Monoclinic Sn2Ge4SeTe5 from first principles

The starting structure is that of GeTe (Fm-3m), with 1/3 of the Ge replaced by Sn and 1/6 of the Te replaced by Se in one ordered arrangement.

We optimised the atoms and lattice with plane-wave PBEsol in GPAW, keeping the symmetry. For comparison we relaxed it with the machine-learned potential SevenNet-0.

Computing times, on virtual CPUs of a shared Intel Xeon server
Method | k-points | One run
PBEsol (GPAW) | 8×8×3 | 3.6 min on 8 CPUs
r2SCAN (VASP) | 8×8×3 | not given
TASK (GPAW) | 8×8×3 | 12 min on 8 CPUs
HSE06 (VASP) | 4×4×2 | not given
SevenNet-0 | n/a | under 1 s on 1 CPU
One run is the wall time to compute the 12-atom cell from scratch, at fixed geometry with those k-points, plus any analysis of its bands, orbitals and charges, which differs between methods.

A machine-learned potential finds that this structure, once disturbed, distorts and gains at least 20 meV per atom.

The crystal is monoclinic (C2/m). Its primitive cell in POSCAR format:
Sn2Ge4SeTe5
1.0
6.9904 -2.106 0.0045
6.9904 2.106 0.0045
-5.077 0 10.8406
Ge Se Sn Te
4 1 2 5
Direct
0.9967 0.9967 0.2485
0.6653 0.6653 0.0813
0.3347 0.3347 0.9187
0.0033 0.0033 0.7515
0 0 0.5
0.6598 0.6598 0.5802
0.3402 0.3402 0.4198
0.6578 0.6578 0.322
0 0 0
0.6694 0.6694 0.8411
0.3422 0.3422 0.678
0.3306 0.3306 0.1589

Sn has 2 Se at 2.92 and 4 Te at 3.07 to 3.13 Å.

Property | PBEsol | SevenNet-0
Formation energy (eV/atom) | −0.171 | −0.192
Volume per atom (Å³) | 26.61 | 28.41
Bulk modulus (GPa) | n/a | 36

It has no band gap in PBEsol.

At 0 K, SevenNet-0 finds it unstable, with imaginary vibration at the zone centre (down to 58i cm⁻¹).